HgSb2SeSCl2 (Cm)

This crystal was modelled from HgSb2Se2Cl2 (C2/m) by replacing 50% of the Se by S in an ordered pattern.

How was it computed?
PBEsol: plane-wave DFT (VASP), gave the structure
HSE06: hybrid DFT (VASP), relaxed for itself
PET-OMat-S: machine-learned potential, relaxed for itself

Computing times, on virtual CPUs of a shared AMD EPYC server
Method | k-points | One run
PBEsol (VASP) | 6×4×6 | 92 s on 1 CPU
r2SCAN (VASP) | 6×4×6 | 3.7 min on 1 CPU
DD-r2SCANH (VASP) | 4×2×4 | 5.4 min on 4 CPUs
HSE06 (VASP) | 4×2×4 | 3.6 min on 16 CPUs
PET-OMat-S | n/a | under 1 s on 1 CPU
One run is the wall time to compute the 7-atom cell from scratch, at fixed geometry with those k-points, plus any analysis of its bands, orbitals and charges, which differs between methods. One run of DD-r2SCANH (VASP) leaves out the run for its permittivity. Semilocal runs correct the energies, forces and stresses of HSE06 (VASP) for a coarse k-mesh, and a single run's time leaves them out.

A machine-learned potential finds that this structure, once disturbed, distorts and gains at least 6 meV per atom. Spin-orbit coupling is left out of the properties listed below, though the crystal holds Hg and Sb. The formation energy's elemental references include the S8 molecule. The HSE06 k-mesh is coarse, which can put its gap about 0.05 eV off.

Where are the atoms?
The crystal is monoclinic (Cm). Its primitive cell in JSON:
{"lattice_angstrom": [[0.0, 3.8803, 0.0], [-2.2413, 0.0, 6.9537], [6.9912, -1.9401, -0.0768]], "species": ["Cl", "Cl", "S", "Se", "Sb", "Sb", "Hg"], "fractional": [[0.4058, 0.2906, 0.8117], [0.6039, 0.7253, 0.2077], [0.3009, 0.7073, 0.6018], [0.6942, 0.2705, 0.3883], [0.1248, 0.467, 0.2496], [0.8732, 0.5423, 0.7463], [0.9972, 0.997, 0.9945]]}

What does the calculation predict?
Property | PBEsol | HSE06 | PET-OMat-S
Band gap (eV) | 0.78 | 1.78 | n/a
Formation energy (eV/atom) | −0.449 | −0.438 | −0.526
Volume per atom (Å³) | 26.85 | 31.14 | 31.57
Bulk modulus (GPa) | 19 | n/a | n/a

In PBEsol the gap is indirect; the valence edge is mainly Hg s. MS-PBEl in the program VASP has no result, as its relaxation didn't settle in 14 steps.

What is known of its stability?
At 0 K, PBEsol finds a vibration that is very soft or unstable.